Computed properties of TaW3CN3 (Cm)

The starting structure is that of WN (P6_3mc), with 1/4 of the W replaced by Ta and 1/4 of the N replaced by C in one ordered arrangement.

Structure relaxed by PBEsol in the program VASP. Relaxed separately: the machine-learned potential PET-OMAD-S.

Computing times, on virtual CPUs of a shared server
Method | k-points | One run
PBEsol (VASP) | 12×7×12 | 3.7 min on 6 CPUs
MS2 (VASP) | 12×7×12 | 3.1 min on 16 CPUs
PET-OMAD-S | n/a | under 1 s on 1 CPU
One run is the wall time to compute the 8-atom cell from scratch, at fixed geometry with those k-points, plus any analysis of its bands, orbitals and charges, which differs between methods.

A machine-learned potential finds that this structure, once disturbed, distorts and gains at least 79 meV per atom. The density of states is a broadened average over interpolated bands, and can be 20% or more from the value at the Fermi level itself. The formation energy's elemental references include diamond-cubic C.

The crystal is monoclinic (Cm). Its primitive cell in POSCAR format:
TaW3CN3
1.0
0 3.0387 0
-1.9086 0 4.9308
6.5916 -1.5194 -0.2246
C N Ta W
1 3 1 3
Direct
0.2355 0.9068 0.4709
0.4868 0.8561 0.9736
0.9858 0.2929 0.9715
0.7423 0.401 0.4845
0.0656 0.7234 0.1313
0.3264 0.6595 0.6528
0.8251 0.1521 0.6501
0.5826 0.2583 0.1653

Formation energy (eV/atom): PBEsol gives −0.177, PET-OMAD-S gives −0.173
Volume per atom (Å³): PBEsol gives 12.18, PET-OMAD-S gives 12.17
Bulk modulus (GPa): PET-OMAD-S gives 278
Density of states at E_F (states/eV per atom): PBEsol gives 0.49

It has no band gap in PBEsol, and the states at the Fermi level are mainly W d.

At 0 K, PET-OMAD-S finds it unstable, with imaginary vibration in a supercell of 32 atoms (down to 56i cm⁻¹).